Crystal record: Ni7Ag (Fm-3m)

This crystal was modelled from Ni (Fm-3m) by replacing 12.5% of the Ni by Ag in an ordered pattern.

Method
Structure relaxed by PBEsol in the program VASP. Also run on that structure: r2SCAN (VASP). Relaxed separately: the machine-learned potential SevenNet-l3i5.

Computing times, on virtual CPUs of a shared Intel Xeon server
Method | k-points | One run
PBEsol (VASP) | 8×8×8 | 2.7 min on 1 CPU
r2SCAN (VASP) | 8×8×8 | 7.2 min on 2 CPUs
SevenNet-l3i5 | n/a | under 1 s on 1 CPU
One run is the wall time to compute the 8-atom cell from scratch, at fixed geometry with those k-points, plus any analysis of its bands, orbitals and charges, which differs between methods.

The density of states is a broadened average over interpolated bands, and can be 20% or more from the value at the Fermi level itself. Bulk Ni7Ag was computed with parallel spins. At its relaxed geometry under PBEsol, the lower of two antiparallel starts ends about 30 meV per magnetic atom higher, and no other order was tried.

Properties
Property | Method and value
Formation energy (eV/atom) | PBEsol gives 0.145, SevenNet-l3i5 gives 0.164
Bulk modulus (GPa) | SevenNet-l3i5 gives 202
Density of states within 0.4 eV of E_F (states/eV per atom) | PBEsol gives 1.55, r2SCAN gives 1.16

The force field EAM disagrees on the bulk modulus, giving 144 GPa.

Stability
At 0 K, PBEsol finds no imaginary vibration at the zone centre. In PBEsol it is unstable against its elements.

Structure
The crystal is cubic (Fm-3m). Its primitive cell in extended XYZ format, in Å:
8
Lattice="0 3.5478 3.5478 3.5478 0 3.5478 3.5478 3.5478 0" pbc="T T T"
Ag 0 0 0
Ni 1.774 1.774 0
Ni 1.774 0 1.774
Ni 3.548 1.774 1.774
Ni 0 1.774 1.774
Ni 1.774 3.548 1.774
Ni 1.774 1.774 3.548
Ni 3.548 3.548 3.548